Computed properties of Ru2Ge (Immm)

This crystal was modelled from Co2C (Pnnm) by replacing Co by Ru, then replacing C by Ge.

Method
The geometry is from r2SCAN (our DFT code, 500 eV cutoff) under symmetry constraints. Single-point runs followed with RPA@r2SCAN (VASP). Values from the hybrid HSE06 (our DFT code) and PBEsol (our DFT code) follow a separate relaxation.

Computing times, on virtual CPUs of a shared AMD EPYC server
Method | k-points | One run
r2SCAN (our DFT code) | 6×6×11 | 45 s on 1 CPU
r2SCAN (VASP) | 6×6×11 | not given
PBEsol (our DFT code) | 6×6×11 | 26 s on 1 CPU
r2SCAN+SOC (our DFT code) | 6×6×11 | 55 s on 2 CPUs
OFR2 (VASP) | 6×6×11 | not given
HSE06 (our DFT code) | 5×5×9 | 64 s on 2 CPUs
RPA@r2SCAN (VASP) | n/a | not given
PBEsol+DMFT (w2dynamics) | 16×16×16 | not given
One run is the wall time to compute the 6-atom cell from scratch, at fixed geometry with those k-points, plus any analysis of its bands, orbitals and charges, which differs between methods. The RPA's time for a cell covers about twenty starts of its program, on the primitive cell and several k-meshes, which count as one run. DMFT's k-points and times are for primitive cells, which can have fewer atoms, and one run covers its bands and all the iterations of its loop.

The cell's proportions changed by 51% as it relaxed. The RPA's numerical error is about 5 meV per atom in a crystal with a clear gap and 15 in one without, or at times three times that, so it doesn't resolve smaller differences. HSE06 tends to make a metal's bands too wide and its moments too large, so a GGA is often nearer to measurement. The density of states is a broadened average over interpolated bands, and can be 20% or more from the value at the Fermi level itself.

Structure
The crystal is orthorhombic (Immm). Its 6-atom cell in POSCAR format:
Ru2Ge
1.0
6.7894 0 0
0 4.4136 0
0 0 2.8774
Ge Ru
2 4
Direct
0 0 0
0.5 0.5 0.5
0.1937 0.5 0
0.8063 0.5 0
0.6937 0 0.5
0.3063 0 0.5

Properties
Formation energy (eV/atom): r2SCAN gives 0.079, HSE06 gives 0.028, PBEsol gives 0.049, RPA@r2SCAN gives 0.073
Volume per atom (Å³): r2SCAN gives 14.37, HSE06 gives 14.11, PBEsol gives 14.15
Bulk modulus (GPa): PBEsol gives 244
Density of states within 0.4 eV of E_F (states/eV per atom): r2SCAN gives 0.92, HSE06 gives 0.68, PBEsol gives 0.97
Shear modulus (GPa): PBEsol gives 57
Debye temperature from elasticity (K): PBEsol gives 321

It has no band gap in r2SCAN, and the states at the Fermi level are mainly Ru d. It has none in HSE06 either. The machine-learned potential PET-MAD-S 1.6 disagrees on the shear modulus, giving 77 GPa. Dynamical mean-field theory (PBEsol+DMFT in w2dynamics; U = 4.7 eV and J = 0.62 eV on Ru d) describes the paramagnet at 600 K. Such results depend on U and J. The paramagnet is a Fermi liquid. It has a mass enhancement of 1.2 and no large unscreened d moment.

Stability
At 0 K, r2SCAN finds no imaginary vibration at the zone centre. In r2SCAN it is unstable against its elements.